Relaxed structures: IrNi8

In IrNi8, every Ni atom was replaced by Mn or Ru. Each began in the structure of IrNi8, and the atoms and the lattice relaxed within its symmetry.

IrNi8 (I4/mmm), spin-polarized, relaxed in PBEsol:
{"group": "I4/mmm", "cell": {"a": 7.456, "c": 3.521}, "sites": [["Ir", "2a", 0, 0, 0], ["Ni", "8h", 0.1683, 0.1683, 0.5], ["Ni", "8i", 0, 0.3358, 0]]}

IrNi8 (I4/mmm), spin-polarized, relaxed in HSE06:
{"group": "I4/mmm", "cell": {"a": 7.554, "c": 3.697}, "sites": [["Ir", "2a", 0, 0, 0], ["Ni", "8h", 0.1689, 0.1689, 0.5], ["Ni", "8i", 0, 0.3368, 0]]}

IrNi8 (I4/mmm), spin-polarized, relaxed in HSEsol:
{"group": "I4/mmm", "cell": {"a": 7.457, "c": 3.615}, "sites": [["Ir", "2a", 0, 0, 0], ["Ni", "8h", 0.1695, 0.1695, 0.5], ["Ni", "8i", 0, 0.3367, 0]]}

IrMn8 (I4/mmm), not the ground state, relaxed in PBEsol (doubtful):
{"group": "I4/mmm", "cell": {"a": 7.456, "c": 3.5}, "sites": [["Ir", "2a", 0, 0, 0], ["Mn", "8h", 0.173, 0.173, 0.5], ["Mn", "8i", 0, 0.3385, 0]]}

IrMn8 (I4/mmm), not the ground state, relaxed in HSE06 (doubtful):
{"group": "I4/mmm", "cell": {"a": 7.463, "c": 3.48}, "sites": [["Ir", "2a", 0, 0, 0], ["Mn", "8h", 0.1712, 0.1712, 0.5], ["Mn", "8i", 0, 0.3374, 0]]}

IrMn8 (I4/mmm), not the ground state, relaxed in HSEsol (doubtful):
{"group": "I4/mmm", "cell": {"a": 7.391, "c": 3.445}, "sites": [["Ir", "2a", 0, 0, 0], ["Mn", "8h", 0.1733, 0.1733, 0.5], ["Mn", "8i", 0, 0.3387, 0]]}

IrRu8 (I4/mmm), relaxed in HSE06:
{"group": "I4/mmm", "cell": {"a": 7.984, "c": 3.766}, "sites": [["Ir", "2a", 0, 0, 0], ["Ru", "8h", 0.1677, 0.1677, 0.5], ["Ru", "8i", 0, 0.3342, 0]]}

IrRu8 (I4/mmm), relaxed in HSEsol:
{"group": "I4/mmm", "cell": {"a": 7.934, "c": 3.743}, "sites": [["Ir", "2a", 0, 0, 0], ["Ru", "8h", 0.1678, 0.1678, 0.5], ["Ru", "8i", 0, 0.3342, 0]]}

IrMn8 (I4/mmm), held on the lattice of IrNi8, relaxed in r2SCAN:
{"group": "I4/mmm", "cell": {"a": 7.483, "c": 3.552}, "sites": [["Ir", "2a", 0, 0, 0], ["Mn", "8h", 0.173, 0.173, 0.5], ["Mn", "8i", 0, 0.3388, 0]]}

IrMn8 (I4/mmm), held on the lattice of IrNi8, relaxed in PBEsol:
{"group": "I4/mmm", "cell": {"a": 7.456, "c": 3.521}, "sites": [["Ir", "2a", 0, 0, 0], ["Mn", "8h", 0.1728, 0.1728, 0.5], ["Mn", "8i", 0, 0.3385, 0]]}

IrMn8 (I4/mmm), held on the lattice of IrNi8, relaxed in HSE06:
{"group": "I4/mmm", "cell": {"a": 7.554, "c": 3.697}, "sites": [["Ir", "2a", 0, 0, 0], ["Mn", "8h", 0.1685, 0.1685, 0.5], ["Mn", "8i", 0, 0.3363, 0]]}

IrMn8 (I4/mmm), held on the lattice of IrNi8, relaxed in HSEsol:
{"group": "I4/mmm", "cell": {"a": 7.457, "c": 3.615}, "sites": [["Ir", "2a", 0, 0, 0], ["Mn", "8h", 0.1703, 0.1703, 0.5], ["Mn", "8i", 0, 0.3377, 0]]}
